Relaxed structures: Ga2NAs

One point defect at a time was put into Ga2NAs: N vacancy (site 2 of 2); As interstitial. The perfect cell has 32 atoms. Its lattice was held, and the atoms relaxed.

Ga2NAs (P3m1), relaxed in PBE (VASP):
{"group": "P3m1", "cell": {"a": 3.646, "c": 12.07}, "sites": [["As", "1a", 0, 0, 0.0854], ["As", "1b", "1/3", "2/3", 0.795], ["Ga", "1a", 0, 0, 0.2927], ["Ga", "1a", 0, 0, 0.7051], ["Ga", "1b", "1/3", "2/3", 0.4976], ["Ga", "1b", "1/3", "2/3", 0.9978], ["N", "1a", 0, 0, 0.5416], ["N", "1b", "1/3", "2/3", 0.3347]]}

A neutral N vacancy (site 2 of 2) in Ga2NAs (P3m1), 32-atom cell, spin-polarized, relaxed in PBE (VASP):
{"group": "P3m1", "cell": {"a": 7.292, "c": 12.07}, "sites": [["As", "1a", 0, 0, 0.912], ["As", "1b", "1/3", "2/3", 0.2043], ["As", "3d", 0.3326, 0.1663, 0.2049], ["As", "3d", 0.5007, 0.0015, 0.9107], ["Ga", "1a", 0, 0, 0.2985], ["Ga", "1a", 0, 0, 0.7028], ["Ga", "1b", "1/3", "2/3", 0.0007], ["Ga", "1b", "1/3", "2/3", 0.5392], ["Ga", "3d", 0.0009, 0.5005, 0.2981], ["Ga", "3d", 0.3333, 0.1667, 0.002], ["Ga", "3d", 0.3408, 0.1704, 0.5003], ["Ga", "3d", 0.5097, 0.0194, 0.7005], ["N", "1a", 0, 0, 0.4605], ["N", "3d", 0.335, 0.1675, 0.6638], ["N", "3d", 0.5066, 0.0132, 0.4586]]}

A neutral As interstitial in Ga2NAs (P3m1), 32-atom cell, relaxed in PBE (VASP):
33
Lattice="7.2915 0 0 -3.6458 6.3146 0 0 0 12.0696" pbc="T T T"
Ga 1.747 1.094 0.041
Ga 4.031 4.01 0.105
Ga 5.433 0.847 0.227
Ga 0.296 4.271 0.259
As 1.897 1.052 2.482
As 3.644 4.287 2.548
As 5.454 1.176 2.623
As -0.073 4.192 2.671
Ga 1.829 3.15 3.546
Ga 3.69 0.033 3.641
Ga 0.018 0.131 3.551
Ga 5.35 3.246 3.848
N -0.033 0.144 5.514
N 1.853 3.237 5.515
N 3.678 0.088 5.601
N -1.587 3.101 5.798
Ga 0.187 4.297 5.995
Ga 3.229 4.576 6.028
Ga 1.849 1.05 6.152
Ga 5.51 1.07 6.189
Ga -1.881 3.804 7.733
N 0.05 4.317 7.945
N 3.469 4.526 7.91
N 1.759 1.028 8.116
N 5.427 0.703 8.19
Ga 1.796 3.158 8.603
Ga -0.064 6.135 8.634
Ga 7.277 0.018 8.689
As 4.698 2.201 9.241
As 2.036 3.218 11.127
As -0.092 6.25 11.14
As -1.38 2.901 11.222
As 3.642 6.143 11.195
